Relaxed structures: Zn6S5Se

One point defect at a time was put into Zn6S5Se: S vacancy (site 1 of 5); Zn interstitial; H interstitial. The perfect cell has 36 atoms. Its lattice was held, and the atoms relaxed.

Zn6S5Se (Cm), relaxed in HSE06:
{"group": "Cm", "cell": {"a": 6.7, "b": 3.868, "c": 19.094, "beta": 96.71}, "sites": [["S", "2a", 0.0418, 0, 0.1254], ["S", "2a", 0.0988, 0.5, 0.7965], ["S", "2a", 0.318, 0.5, 0.4539], ["S", "2a", 0.3202, 0, 0.9607], ["S", "2a", 0.4298, 0, 0.2896], ["Se", "2a", 0.208, 0, 0.6239], ["Zn", "2a", 0.0004, 0, 0.0012], ["Zn", "2a", 0.0577, 0.5, 0.6729], ["Zn", "2a", 0.1647, 0, 0.494], ["Zn", "2a", 0.2765, 0.5, 0.3299], ["Zn", "2a", 0.2789, 0, 0.8367], ["Zn", "2a", 0.3886, 0, 0.1656]]}

A neutral S vacancy (site 1 of 5) in Zn6S5Se (Cm), 36-atom cell, relaxed in HSE06:
35
Lattice="-5.8023 3.3501 0.0003 -0.0001 6.7 -0.0003 -1.9327 -1.1158 -18.9634" pbc="T T T"
Zn -3.855 2.293 -18.955
Zn -5.745 5.565 -18.955
Zn -7.602 2.311 -18.875
S -1.885 3.386 -18.18
S -3.813 6.725 -18.18
S -5.688 3.416 -18.008
Zn -1.668 3.199 -15.896
Zn -3.866 7.006 -15.896
Zn -5.318 3.629 -15.502
S -1.879 1.078 -15.049
S -5.808 7.884 -15.049
Zn -4.075 4.348 -13.305
Zn -2.041 1.07 -12.674
Zn -5.896 7.748 -12.674
Se -2.151 3.361 -11.955
Se -3.967 6.507 -11.955
Se -5.851 3.322 -11.859
Zn -2.034 3.331 -9.466
Zn -3.934 6.623 -9.466
Zn -5.848 3.324 -9.402
S -3.925 2.169 -8.649
S -5.886 5.566 -8.649
S -1.991 5.55 -8.638
Zn -3.888 2.207 -6.289
Zn -5.835 5.579 -6.289
Zn -1.96 5.568 -6.282
S -1.951 1.102 -5.476
S -3.896 4.45 -5.503
S -5.824 7.81 -5.476
Zn -1.904 1.122 -3.116
Zn -3.858 4.472 -3.149
Zn -5.783 7.84 -3.116
S -5.767 3.37 -2.294
S -1.92 3.366 -2.342
S -3.847 6.704 -2.342

A neutral S vacancy (site 1 of 5) in Zn6S5Se (Cm), 36-atom cell, relaxed in PBEsol (doubtful: this method may have relaxed the cell to another structure than the given one):
35
Lattice="-5.7262 3.306 0.0002 0 6.612 -0.0002 -1.9076 -1.1014 -18.7488" pbc="T T T"
Zn -7.618 2.214 -18.675
Zn -3.818 2.193 -18.679
Zn -5.736 5.515 -18.679
S -5.694 3.325 -17.867
S -1.936 3.324 -17.876
S -3.816 6.579 -17.876
Zn -5.573 3.394 -15.51
Zn -2.033 3.375 -15.524
Zn -3.82 6.47 -15.524
S -1.906 1.099 -14.889
S -5.727 7.718 -14.889
Zn -3.825 4.404 -13.32
Zn -1.911 1.101 -12.554
Zn -5.728 7.713 -12.554
Se -5.604 3.377 -11.832
Se -2.037 3.378 -11.836
Se -3.819 6.465 -11.836
Zn -5.687 3.329 -9.365
Zn -1.948 3.328 -9.368
Zn -3.818 6.567 -9.368
S -3.817 2.175 -8.569
S -5.751 5.525 -8.569
S -1.885 5.524 -8.571
Zn -3.817 2.197 -6.223
Zn -5.732 5.514 -6.223
Zn -1.903 5.513 -6.227
S -1.908 1.101 -5.417
S -3.817 4.409 -5.435
S -5.727 7.715 -5.417
Zn -1.908 1.098 -3.074
Zn -3.815 4.41 -3.088
Zn -5.729 7.717 -3.074
S -5.718 3.311 -2.275
S -1.91 3.301 -2.278
S -3.823 6.613 -2.278

A neutral S vacancy (site 1 of 5) in Zn6S5Se (Cm), 36-atom cell, relaxed in r2SCAN:
35
Lattice="-5.7611 3.3261 -0.0002 0 6.6523 0.0002 -1.9215 -1.1094 -18.8619" pbc="T T T"
Zn -3.83 2.274 -18.851
Zn -5.707 5.525 -18.851
Zn -7.548 2.294 -18.77
S -1.875 3.361 -18.078
S -3.788 6.674 -18.078
S -5.648 3.392 -17.902
Zn -1.671 3.176 -15.803
Zn -3.846 6.944 -15.803
Zn -5.266 3.612 -15.419
S -1.863 1.065 -14.964
S -5.771 7.833 -14.964
Zn -4.048 4.315 -13.267
Zn -2.027 1.058 -12.605
Zn -5.859 7.694 -12.605
Se -2.144 3.337 -11.896
Se -3.943 6.453 -11.896
Se -5.805 3.301 -11.795
Zn -5.806 3.3 -9.352
Zn -2.022 3.308 -9.421
Zn -3.908 6.573 -9.421
S -3.898 2.151 -8.604
S -5.847 5.528 -8.604
S -1.978 5.51 -8.593
Zn -3.861 2.189 -6.258
Zn -5.795 5.54 -6.258
Zn -1.947 5.528 -6.251
S -3.87 4.418 -5.474
S -1.937 1.093 -5.445
S -5.783 7.754 -5.445
Zn -1.891 1.113 -3.1
Zn -3.831 4.441 -3.135
Zn -5.742 7.784 -3.1
S -5.725 3.347 -2.278
S -1.908 3.342 -2.326
S -3.821 6.656 -2.326

A neutral Zn interstitial in Zn6S5Se (Cm), 36-atom cell, relaxed in HSE06:
37
Lattice="-5.8023 3.3501 0.0003 -0.0001 6.7 -0.0003 -1.9327 -1.1158 -18.9634" pbc="T T T"
Zn -1.933 -1.067 -18.873
Zn -3.825 2.21 -18.873
Zn -5.843 5.56 -18.873
S -5.719 3.303 -18.106
S -1.933 3.446 -18.106
S -3.949 6.653 -18.106
Zn -5.777 3.336 -15.776
Zn -1.933 3.379 -15.776
Zn -3.892 6.687 -15.776
S -1.933 1.117 -15.089
S -3.868 4.468 -15.019
S -5.801 7.817 -15.019
Zn -1.932 1.118 -12.761
Zn -3.868 4.468 -12.701
Zn -5.801 7.816 -12.701
Se -1.934 3.34 -11.818
Se -5.811 3.355 -11.818
Se -3.855 6.707 -11.818
Zn -5.806 3.347 -9.382
Zn -1.939 3.348 -9.382
Zn -3.858 6.706 -9.382
S -5.799 5.585 -8.668
S -3.871 2.235 -8.638
S -1.934 5.58 -8.638
Zn -3.869 2.234 -6.307
Zn -5.801 5.584 -6.35
Zn -1.934 5.583 -6.307
S -1.921 1.124 -5.585
S -3.881 4.474 -5.583
S -5.802 7.802 -5.583
Zn -1.905 1.134 -3.265
Zn -3.897 4.484 -3.263
Zn -5.802 7.783 -3.263
S -5.802 3.268 -2.451
S -2.005 3.391 -2.451
S -3.796 6.742 -2.451
Zn -5.802 5.583 -1.264

A neutral Zn interstitial in Zn6S5Se (Cm), 36-atom cell, relaxed in PBEsol:
37
Lattice="-5.7262 3.306 0.0002 0 6.612 -0.0002 -1.9076 -1.1014 -18.7488" pbc="T T T"
Zn -1.907 -1.069 -18.688
Zn -3.789 2.189 -18.688
Zn -5.753 5.495 -18.688
S -5.658 3.268 -17.917
S -1.908 3.384 -17.917
S -3.883 6.574 -17.917
Zn -5.704 3.294 -15.61
Zn -1.908 3.331 -15.611
Zn -3.838 6.6 -15.611
S -1.908 1.103 -14.926
S -3.817 4.409 -14.862
S -5.725 7.714 -14.862
Zn -1.906 1.104 -12.625
Zn -3.817 4.41 -12.569
Zn -5.724 7.713 -12.569
Se -5.734 3.31 -11.681
Se -1.909 3.297 -11.681
Se -3.804 6.62 -11.681
Zn -5.73 3.3 -9.268
Zn -1.916 3.306 -9.268
Zn -3.806 6.619 -9.268
S -5.723 5.512 -8.569
S -3.82 2.206 -8.527
S -1.909 5.507 -8.528
Zn -5.725 5.511 -6.277
Zn -3.818 2.204 -6.219
Zn -1.909 5.509 -6.219
S -1.893 1.111 -5.508
S -3.833 4.417 -5.505
S -5.726 7.696 -5.505
Zn -1.858 1.131 -3.211
Zn -3.868 4.437 -3.209
Zn -5.726 7.656 -3.209
S -5.727 3.207 -2.408
S -1.995 3.355 -2.408
S -3.731 6.662 -2.408
Zn -5.726 5.51 -1.246

A neutral Zn interstitial in Zn6S5Se (Cm), 36-atom cell, relaxed in r2SCAN:
37
Lattice="-5.7611 3.3261 -0.0002 0 6.6523 0.0002 -1.9215 -1.1094 -18.8619" pbc="T T T"
Zn -1.922 -1.035 -18.773
Zn -3.777 2.179 -18.773
Zn -5.827 5.506 -18.773
S -5.665 3.269 -18.008
S -1.922 3.438 -18.008
S -3.939 6.596 -18.008
Zn -5.736 3.31 -15.695
Zn -1.922 3.356 -15.695
Zn -3.868 6.636 -15.695
S -1.921 1.108 -15.015
S -3.842 4.434 -14.935
S -5.762 7.76 -14.935
Zn -1.92 1.109 -12.701
Zn -3.842 4.435 -12.633
Zn -5.761 7.76 -12.633
Se -5.773 3.331 -11.753
Se -1.922 3.314 -11.752
Se -3.828 6.66 -11.752
Zn -5.767 3.322 -9.331
Zn -1.927 3.323 -9.331
Zn -3.831 6.658 -9.331
S -3.845 2.219 -8.589
S -5.758 5.545 -8.621
S -1.921 5.539 -8.589
Zn -3.842 2.218 -6.273
Zn -5.761 5.544 -6.317
Zn -1.921 5.542 -6.273
S -1.908 1.116 -5.555
S -3.854 4.442 -5.552
S -5.762 7.746 -5.552
Zn -1.891 1.125 -3.249
Zn -3.87 4.452 -3.246
Zn -5.761 7.728 -3.246
S -5.761 3.247 -2.436
S -1.989 3.365 -2.436
S -3.771 6.692 -2.436
Zn -5.761 5.544 -1.262

A neutral H interstitial in Zn6S5Se (Cm), 36-atom cell, spin-polarized, relaxed in HSE06:
37
Lattice="-5.8023 3.3501 0.0003 -0.0001 6.7 -0.0003 -1.9327 -1.1158 -18.9634" pbc="T T T"
Zn -3.853 2.235 -18.935
Zn -5.787 5.585 -18.935
Zn -1.917 5.586 -18.595
S -1.919 3.293 -18.111
S -5.735 3.382 -18.107
S -3.904 6.731 -18.111
Zn -1.919 3.317 -15.776
Zn -5.757 3.369 -15.771
Zn -3.883 6.719 -15.776
S -1.92 1.097 -15.043
S -3.832 4.48 -15.042
S -5.807 7.828 -15.043
Zn -1.923 1.114 -12.716
Zn -3.844 4.474 -12.715
Zn -5.793 7.817 -12.716
Se -1.919 3.347 -11.81
Se -5.784 3.354 -11.828
Se -3.857 6.704 -11.81
Zn -5.787 3.352 -9.39
Zn -1.92 3.35 -9.363
Zn -3.855 6.702 -9.363
S -3.862 2.239 -8.643
S -5.788 5.575 -8.643
S -1.912 5.589 -8.645
Zn -3.879 2.247 -6.31
Zn -5.789 5.557 -6.31
Zn -1.898 5.597 -6.312
S -1.957 1.138 -5.576
S -3.819 4.488 -5.576
S -5.79 7.775 -5.576
Zn -2 1.163 -3.236
Zn -3.776 4.513 -3.237
Zn -5.789 7.726 -3.236
S -5.789 3.351 -2.943
S -1.921 3.351 -2.356
S -3.855 6.701 -2.356
H -5.784 3.354 -1.312

A neutral H interstitial in Zn6S5Se (Cm), 36-atom cell, spin-polarized, relaxed in PBEsol:
37
Lattice="-5.7262 3.306 0.0002 0 6.612 -0.0002 -1.9076 -1.1014 -18.7488" pbc="T T T"
Zn -3.803 2.206 -18.724
Zn -5.711 5.511 -18.724
Zn -1.891 5.514 -18.374
S -5.659 3.338 -17.907
S -1.893 3.251 -17.914
S -3.852 6.643 -17.914
Zn -5.683 3.324 -15.596
Zn -1.894 3.275 -15.603
Zn -3.831 6.63 -15.603
S -1.896 1.081 -14.878
S -3.781 4.422 -14.878
S -5.732 7.725 -14.878
Zn -1.899 1.099 -12.58
Zn -3.791 4.416 -12.579
Zn -5.718 7.714 -12.58
Se -5.707 3.31 -11.692
Se -1.894 3.302 -11.67
Se -3.808 6.617 -11.67
Zn -5.712 3.308 -9.282
Zn -1.895 3.306 -9.251
Zn -3.805 6.614 -9.251
S -3.812 2.21 -8.54
S -5.713 5.501 -8.54
S -1.887 5.516 -8.543
Zn -3.831 2.218 -6.235
Zn -5.714 5.481 -6.235
Zn -1.872 5.524 -6.238
S -1.932 1.122 -5.508
S -3.77 4.428 -5.509
S -5.715 7.674 -5.508
Zn -1.979 1.15 -3.2
Zn -3.721 4.457 -3.201
Zn -5.714 7.619 -3.2
S -5.714 3.306 -2.903
S -1.896 3.306 -2.326
S -3.805 6.612 -2.326
H -5.707 3.31 -1.302

A neutral H interstitial in Zn6S5Se (Cm), 36-atom cell, spin-polarized, relaxed in r2SCAN:
37
Lattice="-5.7611 3.3261 -0.0002 0 6.6523 0.0002 -1.9215 -1.1094 -18.8619" pbc="T T T"
Zn -3.829 2.218 -18.838
Zn -5.749 5.543 -18.838
Zn -1.907 5.544 -18.492
S -1.908 3.268 -18.016
S -5.698 3.355 -18.012
S -3.878 6.681 -18.016
Zn -5.719 3.343 -15.69
Zn -1.908 3.293 -15.695
Zn -3.857 6.669 -15.695
S -1.909 1.087 -14.963
S -3.807 4.447 -14.963
S -5.768 7.771 -14.963
Zn -1.912 1.105 -12.651
Zn -3.817 4.441 -12.651
Zn -5.754 7.76 -12.651
Se -5.744 3.329 -11.765
Se -1.907 3.322 -11.744
Se -3.831 6.655 -11.744
Zn -5.747 3.327 -9.341
Zn -1.907 3.326 -9.311
Zn -3.828 6.653 -9.311
S -3.836 2.223 -8.595
S -5.748 5.534 -8.595
S -1.899 5.549 -8.598
Zn -3.854 2.232 -6.276
Zn -5.749 5.514 -6.276
Zn -1.882 5.559 -6.278
S -1.946 1.13 -5.546
S -3.79 4.457 -5.546
S -5.749 7.718 -5.546
Zn -1.984 1.154 -3.219
Zn -3.749 4.481 -3.22
Zn -5.748 7.672 -3.219
S -5.747 3.327 -2.929
S -1.907 3.327 -2.342
S -3.827 6.653 -2.342
H -5.745 3.328 -1.285
